Relaxed structures: BaMgCu2

In BaMgCu2, a fraction x of the Mg atoms was replaced by Zn. Every composition used one cell of 12 atoms with 3 of these sites, and the atoms and the lattice relaxed.

BaMgCu2 (C2/m), relaxed in r2SCAN (our DFT code):
{"group": "C2/m", "cell": {"a": 7.861, "b": 4.541, "c": 6.143, "beta": 115.04}, "sites": [["Ba", "2a", 0, 0, 0], ["Cu", "4i", 0.1868, 0, 0.5611], ["Mg", "2d", 0, 0.5, 0.5]]}

BaMgCu2 (C2/m), relaxed in PBEsol (our DFT code):
{"group": "C2/m", "cell": {"a": 7.8, "b": 4.507, "c": 6.005, "beta": 115.45}, "sites": [["Ba", "2a", 0, 0, 0], ["Cu", "4i", 0.1881, 0, 0.565], ["Mg", "2d", 0, 0.5, 0.5]]}

BaMgCu2 (C2/m), relaxed in LDA (SIESTA):
{"group": "C2/m", "cell": {"a": 7.642, "b": 4.413, "c": 5.953, "beta": 115.19}, "sites": [["Ba", "2a", 0, 0, 0], ["Cu", "4i", 0.1882, 0, 0.565], ["Mg", "2d", 0, 0.5, 0.5]]}

Ba3Mg2ZnCu6 (C2/m), relaxed in PBEsol (our DFT code):
{"group": "C2/m", "cell": {"a": 7.665, "b": 13.305, "c": 5.992, "beta": 114.95}, "sites": [["Ba", "2b", 0, 0.5, 0], ["Ba", "4g", 0, 0.1632, 0], ["Cu", "4i", 0.1966, 0.5, 0.562], ["Cu", "8j", 0.1828, 0.1611, 0.5652], ["Mg", "4h", 0, 0.3327, 0.5], ["Zn", "2c", 0, 0, 0.5]]}

Ba3Mg2ZnCu6 (C2/m), relaxed in LDA (SIESTA):
{"group": "C2/m", "cell": {"a": 7.512, "b": 13.028, "c": 5.923, "beta": 114.88}, "sites": [["Ba", "2b", 0, 0.5, 0], ["Ba", "4g", 0, 0.1624, 0], ["Cu", "4i", 0.1948, 0.5, 0.5637], ["Cu", "8j", 0.1847, 0.1626, 0.5664], ["Mg", "4h", 0, 0.3328, 0.5], ["Zn", "2c", 0, 0, 0.5]]}

Ba3MgZn2Cu6 (C2/m), relaxed in PBEsol (our DFT code):
{"group": "C2/m", "cell": {"a": 7.535, "b": 13.057, "c": 5.977, "beta": 114.63}, "sites": [["Ba", "2a", 0, 0, 0], ["Ba", "4g", 0, 0.3294, 0], ["Cu", "4i", 0.1806, 0, 0.5635], ["Cu", "8j", 0.1903, 0.3299, 0.561], ["Mg", "2d", 0, 0.5, 0.5], ["Zn", "4h", 0, 0.1665, 0.5]]}

Ba3MgZn2Cu6 (C2/m), relaxed in LDA (SIESTA):
{"group": "C2/m", "cell": {"a": 7.392, "b": 12.809, "c": 5.891, "beta": 114.63}, "sites": [["Ba", "2a", 0, 0, 0], ["Ba", "4g", 0, 0.329, 0], ["Cu", "4i", 0.1831, 0, 0.5659], ["Cu", "8j", 0.1906, 0.3307, 0.5639], ["Mg", "2d", 0, 0.5, 0.5], ["Zn", "4h", 0, 0.1665, 0.5]]}

BaZnCu2 (C2/m), relaxed in r2SCAN (our DFT code):
{"group": "C2/m", "cell": {"a": 7.473, "b": 4.313, "c": 6.063, "beta": 114.22}, "sites": [["Ba", "2a", 0, 0, 0], ["Cu", "4i", 0.1857, 0, 0.557], ["Zn", "2d", 0, 0.5, 0.5]]}

BaZnCu2 (C2/m), relaxed in PBEsol (our DFT code):
{"group": "C2/m", "cell": {"a": 7.417, "b": 4.281, "c": 5.956, "beta": 114.47}, "sites": [["Ba", "2a", 0, 0, 0], ["Cu", "4i", 0.1866, 0, 0.5597], ["Zn", "2d", 0, 0.5, 0.5]]}

BaZnCu2 (C2/m), relaxed in LDA (SIESTA):
{"group": "C2/m", "cell": {"a": 7.291, "b": 4.207, "c": 5.85, "beta": 114.46}, "sites": [["Ba", "2a", 0, 0, 0], ["Cu", "4i", 0.1878, 0, 0.5634], ["Zn", "2d", 0, 0.5, 0.5]]}
